Magnetic moments of Ba2CoPd4Al4 (Cmce)

The starting structure is that of Ba2Pd5Ge4 (Cmce), with the Pd on one of its sites replaced by Co, and Ge replaced by Al.

VASP relaxed the atoms and the lattice in PBE, with PBE PAW potentials (Al, Co, Pd, Ba_sv_GW), a 520 eV cutoff, Gaussian smearing of 0.1 eV and 3×3×4 k-points along the computed cell's own vectors. The spins are collinear and spin–orbit coupling is left out, so no moment has an orbital part. An atom's moment is the part within a sphere round it, so the atoms' moments needn't add up to the cell's.

Computing times, on virtual CPUs of a shared server
Method | k-points | Work | Runs | Total CPU time
PBE (VASP) | 3×3×4 | 1 cell of 22 atoms, relaxed | 4 | 2.4 h
A total includes any relaxation, mostly from another method's geometry, and further runs for band edges, spin states, other properties or references, whose cells and meshes can differ.

The PBE formation energy is against the pure elements, each relaxed by the same method, and has no fitted corrections. In a test on known compounds, such values lay typically 0.05 eV per atom from measured enthalpies, and over 0.18 in one case of ten. It doesn't show whether the crystal is stable against other compounds.

The crystal is orthorhombic, Cmce (No. 64), with a = 10.008 Å, b = 14.421 Å, c = 6.193 Å. These and the sites are of the conventional cell, and the computed one has 22 atoms.

Element | Site | Position | Spin moment in PBE (μB)
Al | 16g | 0.3456, 0.3750, 0.0422 | 0.00
Co | 4a | 0, 0, 0 | 0.00
Pd | 8e | 1/4, 0.2357, 1/4 | 0.00
Pd | 8e | 1/4, 0.0173, 1/4 | 0.00
Ba | 8f | 0, 0.1303, 0.4694 | 0.00

Property | Method and value
Net spin moment of the 22-atom cell | PBE gives 0.00 μB
Formation energy | PBE gives −0.618 eV/atom
Volume | PBE gives 20.31 Å³ per atom

In PBE the state given has no atom with a moment of 0.1 μB or more, and no gap or one of under 0.1 eV. Its spins started with sizes of 2.5 μB on Co. The crystal was first relaxed from a start with parallel spins, and one other pattern of signs was then tried at that geometry. That ended with much the same moments as the first. An order that wasn't tried may lie lower. The relaxation kept the symmetry of the atoms and their starting spins. Any distortions of under 0.02 Å were then averaged out.